Crystal record: TaNbTe5Se3 (P1)

TaNbTe5Se3 was built from TaNbTe8 (P4; itself made from NbTe4 by substitution) by replacing 37.5% of the Te by Se in an ordered pattern.

Quantum ESPRESSO relaxed the cell in PBEsol, with GBRV 1.5 ultrasoft PBEsol pseudopotentials, cutoffs of 50 Ry for the orbitals and 400 Ry for the density, and Gaussian smearing of 0.1 eV. A copy was also relaxed with r2SCAN (our DFT code).

Computing times, on virtual CPUs of a shared Intel Xeon (Granite Rapids) server
Method | k-points | One run
PBEsol (Quantum ESPRESSO) | 5×5×5 | 4 min on 8 CPUs
r2SCAN (our DFT code) | 5×5×5 | not given
One run is the wall time to compute the 10-atom cell from scratch, at fixed geometry with those k-points, plus any analysis of its bands, orbitals and charges, which differs between methods.

The density of states is a broadened average over interpolated bands, and can be 20% or more from the value at the Fermi level itself.

Triclinic, P1 (No. 1), with a = 6.211 Å, b = 6.365 Å, c = 6.627 Å, α = 90.0°, β = 90.0°, γ = 88.6°
Nb (0.002, 0.000, 0.258)
Te (0.341, 0.144, 0.003), (0.172, 0.671, 0.003), (0.859, 0.341, 0.003), (0.647, 0.137, 0.503), (0.845, 0.665, 0.503)
Se (0.701, 0.873, 0.002), (0.311, 0.859, 0.504), (0.120, 0.309, 0.503)
Ta (0.002, 0.000, 0.748)

Method | Formation energy (eV/atom) | Volume per atom (Å³) | Density of states within 0.4 eV of E_F (states/eV per atom)
PBEsol | −0.393 | 26.19 | 0.33
r2SCAN | −0.418 | 27.52 | 0.29

It has no band gap in PBEsol, and the states at the Fermi level are mainly Te p, Se p and Nb d. The machine-learned potential SevenNet-0 has no result, as it relaxes the crystal to another structure.